Relaxed structures: LiScRhSb

One point defect at a time was put into LiScRhSb: Rh-on-Li antisite; Sb vacancy. The perfect cell has 64 atoms. Its lattice was held, and the atoms relaxed.

LiScRhSb (F-43m), relaxed in r2SCAN+D3(BJ):
{"group": "F-43m", "cell": {"a": 6.363}, "sites": [["Li", "4a", 0, 0, 0], ["Rh", "4b", 0, 0, 0.5], ["Sb", "4c", 0.25, 0.25, 0.25], ["Sc", "4d", 0.25, 0.25, 0.75]]}

A neutral Rh-on-Li antisite in LiScRhSb (F-43m), 64-atom cell, spin-polarized, relaxed in r2SCAN:
{"group": "I-43m", "cell": {"a": 12.815}, "sites": [["Li", "6b", 0, 0, 0.5], ["Li", "24g", 0.0003, 0.2501, 0.7499], ["Rh", "2a", 0, 0, 0], ["Rh", "8c", 0.2495, 0.2495, 0.7505], ["Rh", "12d", 0, 0.25, 0.5], ["Rh", "12e", 0, 0, 0.2506], ["Sb", "8c", 0.1263, 0.1263, 0.1263], ["Sb", "24g", 0.125, 0.125, 0.6252], ["Sc", "8c", 0.1237, 0.1237, 0.8763], ["Sc", "24g", 0.1249, 0.3749, 0.6251]]}

A neutral Rh-on-Li antisite in LiScRhSb (F-43m), 64-atom cell, spin-polarized, relaxed in PBEsol:
{"group": "I-43m", "cell": {"a": 12.72}, "sites": [["Li", "6b", 0, 0, 0.5], ["Li", "24g", 0.0002, 0.2501, 0.7499], ["Rh", "2a", 0, 0, 0], ["Rh", "8c", 0.2496, 0.2496, 0.7504], ["Rh", "12d", 0, 0.25, 0.5], ["Rh", "12e", 0, 0, 0.2507], ["Sb", "8c", 0.1261, 0.1261, 0.1261], ["Sb", "24g", 0.125, 0.125, 0.6252], ["Sc", "8c", 0.124, 0.124, 0.876], ["Sc", "24g", 0.1249, 0.3749, 0.6251]]}

A neutral Rh-on-Li antisite in LiScRhSb (F-43m), 64-atom cell, spin-polarized, relaxed in r2SCAN+D3(BJ):
{"group": "I-43m", "cell": {"a": 12.727}, "sites": [["Li", "6b", 0, 0, 0.5], ["Li", "24g", 0.0002, 0.2501, 0.7499], ["Rh", "2a", 0, 0, 0], ["Rh", "8c", 0.2495, 0.2495, 0.7505], ["Rh", "12d", 0, 0.25, 0.5], ["Rh", "12e", 0, 0, 0.2507], ["Sb", "8c", 0.1264, 0.1264, 0.1264], ["Sb", "24g", 0.125, 0.125, 0.6252], ["Sc", "8c", 0.124, 0.124, 0.876], ["Sc", "24g", 0.1249, 0.3749, 0.6251]]}

A neutral Sb vacancy in LiScRhSb (F-43m), 64-atom cell, spin-polarized, relaxed in r2SCAN:
{"group": "I-43m", "cell": {"a": 12.815}, "sites": [["Li", "8c", 0.077, 0.077, 0.923], ["Li", "24g", 0.1242, 0.3712, 0.6288], ["Rh", "8c", 0.1288, 0.1288, 0.1288], ["Rh", "24g", 0.1209, 0.3742, 0.3742], ["Sb", "6b", 0, 0, 0.5], ["Sb", "24g", 0.0018, 0.2466, 0.7534], ["Sc", "8c", 0.2452, 0.2452, 0.7548], ["Sc", "12d", 0, 0.25, 0.5], ["Sc", "12e", 0, 0, 0.2589]]}

A neutral Sb vacancy in LiScRhSb (F-43m), 64-atom cell, spin-polarized, relaxed in PBEsol (doubtful):
{"group": "I-43m", "cell": {"a": 12.72}, "sites": [["Li", "8c", 0.0805, 0.0805, 0.9195], ["Li", "24g", 0.1237, 0.3713, 0.6287], ["Rh", "8c", 0.129, 0.129, 0.129], ["Rh", "24g", 0.1211, 0.3744, 0.3744], ["Sb", "6b", 0, 0, 0.5], ["Sb", "24g", 0.0026, 0.2464, 0.7536], ["Sc", "8c", 0.2457, 0.2457, 0.7543], ["Sc", "12d", 0, 0.25, 0.5], ["Sc", "12e", 0, 0, 0.26]]}

A neutral Sb vacancy in LiScRhSb (F-43m), 64-atom cell, spin-polarized, relaxed in r2SCAN+D3(BJ):
{"group": "I-43m", "cell": {"a": 12.727}, "sites": [["Li", "8c", 0.0774, 0.0774, 0.9226], ["Li", "24g", 0.1242, 0.3714, 0.6286], ["Rh", "8c", 0.1284, 0.1284, 0.1284], ["Rh", "24g", 0.1209, 0.3741, 0.3741], ["Sb", "6b", 0, 0, 0.5], ["Sb", "24g", 0.002, 0.2466, 0.7534], ["Sc", "8c", 0.2456, 0.2456, 0.7544], ["Sc", "12d", 0, 0.25, 0.5], ["Sc", "12e", 0, 0, 0.2585]]}
